Relaxed structures: Fe2CoNi

Hydrostatic pressure was applied to Fe2CoNi. The atoms and the lattice relaxed at each pressure.

Fe2CoNi (Cm), at 2.5 GPa, spin-polarized, relaxed in PBE (VASP):
{"group": "Cm", "cell": {"a": 8.355, "b": 2.493, "c": 4.36, "beta": 99.45}, "sites": [["Co", "2a", 0.2547, 0, 0.7472], ["Fe", "2a", 0.0019, 0.5, 0.5096], ["Fe", "2a", 0.2459, 0.5, 0.2393], ["Ni", "2a", 0.4975, 0.5, 0.0038]]}

Fe2CoNi (Cm), at 5 GPa, spin-polarized, relaxed in PBE (VASP):
{"group": "Cm", "cell": {"a": 8.317, "b": 2.484, "c": 4.343, "beta": 99.48}, "sites": [["Co", "2a", 0.2546, 0, 0.7474], ["Fe", "2a", 0.0018, 0.5, 0.5093], ["Fe", "2a", 0.246, 0.5, 0.2397], ["Ni", "2a", 0.4976, 0.5, 0.0036]]}

Fe2CoNi (Cm), at 10 GPa, spin-polarized, relaxed in PBE (VASP):
{"group": "Cm", "cell": {"a": 8.248, "b": 2.466, "c": 4.312, "beta": 99.51}, "sites": [["Co", "2a", 0.2543, 0, 0.7477], ["Fe", "2a", 0.0018, 0.5, 0.5088], ["Fe", "2a", 0.2462, 0.5, 0.2402], ["Ni", "2a", 0.4977, 0.5, 0.0033]]}
